Crystal record: MgTi2Zr (P4mm)

MgTi2Zr was derived from MgHf2Zr (P4mm) by replacing Hf by Ti.

r2SCAN: meta-GGA DFT (our DFT code), gave the structure
PBEsol: plane-wave DFT (our DFT code), relaxed for itself

Computing times, on virtual CPUs of a shared AMD EPYC server
Method | k-points | One run
r2SCAN (our DFT code) | 11×11×4 | 32 s on 1 CPU
PBEsol (our DFT code) | 11×11×4 | 21 s on 1 CPU
r2SCAN-L (VASP) | 11×11×4 | not given
LAK (VASP) | 11×11×4 | not given
sX-LDA (VASP) | 10×10×4 | not given
HSE06 (our DFT code) | 9×9×3 | 46 s on 2 CPUs
One run is the wall time to compute the 4-atom cell from scratch, at fixed geometry with those k-points, plus any analysis of its bands, orbitals and charges, which differs between methods. sX-LDA (VASP) takes its exact exchange from every second k-point along each axis.

The plasma energy is the unscreened one, from the bands' slopes on the Fermi surface, which was sampled on a fine grid of its own, and not on the k-mesh. It is not the plasmon's energy, which is shifted by transitions between bands. Among metals that have been measured, Drude fits to optical data mostly come within 10% of such values for simple and noble metals. They are up to about 40% lower for transition metals and their compounds, and lower still for strongly correlated ones. The mean over directions is a root mean square. The resistivity is only the part that phonons cause in a perfect, ordered crystal, by the Boltzmann equation with harmonic phonons and no thermal expansion. In tests, half of 74 compounds measured 1.1 to 2 times r2SCAN's value, or 1.2 to 2.1 times PBEsol's, in part from their defects. A quarter measured more, carbides often several times as much, and a few about a third less than was computed. The mean over directions is the inverse of the mean conductivity, and is near a polycrystal's value.

The crystal is tetragonal (P4mm). Its primitive cell in extended XYZ format, in Å:
4
Lattice="2.9544 0 0 0 2.9544 0 0 0 9.1554" pbc="T T T"
Mg 0 0 0.084
Zr 1.477 1.477 6.62
Ti 0 0 4.435
Ti 1.477 1.477 2.516

Method | Formation energy (eV/atom) | Volume per atom (Å³) | Resistivity from phonons at 300 K (mean over directions), in μΩ cm | Drude plasma energy (mean over directions), in eV
r2SCAN | 0.033 | 19.98 | 64.4 | 2.67
PBEsol | 0.031 | 19.35 | 58.7 | 2.90

It has no band gap in r2SCAN, and the states at the Fermi level are mainly Ti d and Zr d. It has none in sX-LDA or HSE06 either.

At 0 K, r2SCAN finds no imaginary vibration in a supercell of 128 atoms. In r2SCAN it is unstable against its elements.